Orthorhombic Cd2HgSe2Te from first principles

The starting structure is that of CdSe (F-43m), with 1/3 of the Cd replaced by Hg and 1/3 of the Se replaced by Te in one ordered arrangement.

How was it computed?
Our DFT code relaxed the cell in HSE06, with our DFT code's soft PAW datasets, plane waves to 420 eV, Gaussian smearing of 0.02 eV. That geometry also served for the hybrid HSE12+SOC (our DFT code). A copy was also relaxed with r2SCAN (our DFT code).

Computing times, on virtual CPUs of a shared AMD EPYC server
Method | k-points | One run
HSE06 (our DFT code) | 6×6×6 | 1.7 min on 6 CPUs
HSE06 (VASP) | 4×4×4 | not given
r2SCAN (our DFT code) | 6×6×6 | 2 min on 1 CPU
MS2 (VASP) | 6×6×6 | not given
mBEEF (VASP) | 6×6×6 | not given
HSE12+SOC (our DFT code) | 4×4×4 | 2.9 min on 8 CPUs
One run is the wall time to compute the 6-atom cell from scratch, at fixed geometry with those k-points, plus any analysis of its bands, orbitals and charges, which differs between methods. Semilocal runs correct the energies, forces and stresses of HSE06 (VASP) and HSE12+SOC (our DFT code) for a coarse k-mesh, and a single run's time leaves them out.

HSE12 is a refit of the screened hybrid HSE06, with more exact exchange.

What does the calculation predict?
Property | HSE06 | r2SCAN | HSE12+SOC
Band gap (eV) | 0.71 | 0.31 | 0.77
Formation energy (eV/atom) | −0.569 | −0.536 | n/a
Volume per atom (Å³) | 31.11 | 31.05 | n/a
Harmonic-mean electron mass (m_e) | n/a | 0.039 | 0.072

In HSE06 the gap is direct; the valence edge is mainly Te p and Se p; the conduction edge is mainly Cd s, Hg s and Se s. Local-orbital PBEsol in the program CP2K disagrees on the band gap, giving 0.00 eV. OptB86b-vdW in the program VASP disagrees on the band gap, giving 0.00 eV.

What is known of its stability?
At 0 K, PBEsol in our DFT code finds no imaginary vibration at the zone centre.

Where are the atoms?
{"space_group": "Imm2 (No. 44)", "abc_angstrom": [4.456, 4.463, 18.774], "angles": [90, 90, 90], "sites": [["Se", "2b", 0.5, 0, 0.2449], ["Se", "2b", 0, 0.5, 0.0873], ["Cd", "2a", 0, 0, 0.0083], ["Cd", "2a", 0, 0, 0.6666], ["Te", "2b", 0, 0.5, 0.4167], ["Hg", "2a", 0, 0, 0.3261]]}